Relaxed structures: AgCuIn2Te4

In AgCuIn2Te4, every Cu atom was replaced by Na or Au. Each began in the structure of AgCuIn2Te4, and the atoms and the lattice relaxed within its symmetry.

AgCuIn2Te4 (I-42m), relaxed in PBEsol (VASP):
{"group": "I-42m", "cell": {"a": 6.321, "c": 12.513}, "sites": [["Ag", "2a", 0, 0, 0], ["Cu", "2b", 0, 0, 0.5], ["In", "4d", 0, 0.5, 0.25], ["Te", "8i", 0.2374, 0.2374, 0.6127]]}

AgAuIn2Te4 (I-42m), relaxed in PBEsol (VASP):
{"group": "I-42m", "cell": {"a": 6.4, "c": 12.814}, "sites": [["Ag", "2a", 0, 0, 0], ["Au", "2b", 0, 0, 0.5], ["In", "4d", 0, 0.5, 0.25], ["Te", "8i", 0.2481, 0.2481, 0.6175]]}

AgNaIn2Te4 (I-42m), held on the lattice of AgCuIn2Te4, relaxed in r2SCAN (VASP):
{"group": "I-42m", "cell": {"a": 6.368, "c": 12.659}, "sites": [["Ag", "2a", 0, 0, 0], ["In", "4d", 0, 0.5, 0.25], ["Na", "2b", 0, 0, 0.5], ["Te", "8i", 0.2418, 0.2418, 0.1246]]}

AgNaIn2Te4 (I-42m), held on the lattice of AgCuIn2Te4, relaxed in PBEsol (VASP):
{"group": "I-42m", "cell": {"a": 6.321, "c": 12.513}, "sites": [["Ag", "2a", 0, 0, 0], ["In", "4d", 0, 0.5, 0.25], ["Na", "2b", 0, 0, 0.5], ["Te", "8i", 0.2405, 0.2405, 0.1235]]}
